Computed properties of Rh3Co3Al2 (P-6m2)

This crystal was modelled from Ir3Co3Al2 (P-6m2; itself made from Co3Al by substitution) by replacing Ir by Rh.

The geometry is from PBEsol (GPAW, 650 eV cutoff) under symmetry constraints. Single-point runs followed with r2SCAN (VASP). Values from the machine-learned potential SevenNet-l3i5 and LDA (VASP) follow a separate relaxation.

Computing times, on virtual CPUs of a shared server
Method | k-points | One run
PBEsol (GPAW) | 8×8×9 | 1.7 min on 8 CPUs
LDA (VASP) | 8×8×9 | not given
r2SCAN (VASP) | 8×8×9 | not given
SevenNet-l3i5 | n/a | under 1 s on 1 CPU
One run is the wall time to compute the 8-atom cell from scratch, at fixed geometry with those k-points, plus any analysis of its bands, orbitals and charges, which differs between methods.

The density of states is a broadened average over interpolated bands, and can be 20% or more from the value at the Fermi level itself. The spins were started parallel, and another order may lie lower.

Property | Method and value
Formation energy (eV/atom) | PBEsol gives −0.273, SevenNet-l3i5 gives −0.324
Spin moment per atom (μB) | PBEsol gives 0.67, r2SCAN gives 0.88, LDA gives 0.00
Volume per atom (Å³) | PBEsol gives 12.57, SevenNet-l3i5 gives 12.91
Bulk modulus (GPa) | SevenNet-l3i5 gives 187
Density of states at E_F (states/eV per atom) | PBEsol gives 1.54, r2SCAN gives 0.65, LDA gives 1.21

It has no band gap in PBEsol, and the states at the Fermi level are mainly Co d and Rh d. In VASP, PBEsol gives a spin moment per atom of 0.61 μB. Local-orbital vdW-DF2 in the program SIESTA disagrees on the volume per atom, giving 14.09 Å³.

At 0 K, SevenNet-l3i5 finds a vibration that is very soft or unstable.

{"space_group": "P-6m2 (No. 187)", "abc_angstrom": [5.293, 5.293, 4.143], "angles": [90, 90, 120], "sites": [["Al", "1e", 0.6667, 0.3333, 0], ["Al", "1d", 0.3333, 0.6667, 0.5], ["Co", "3j", 0.1697, 0.3395, 0], ["Rh", "3k", 0.3312, 0.1656, 0.5]]}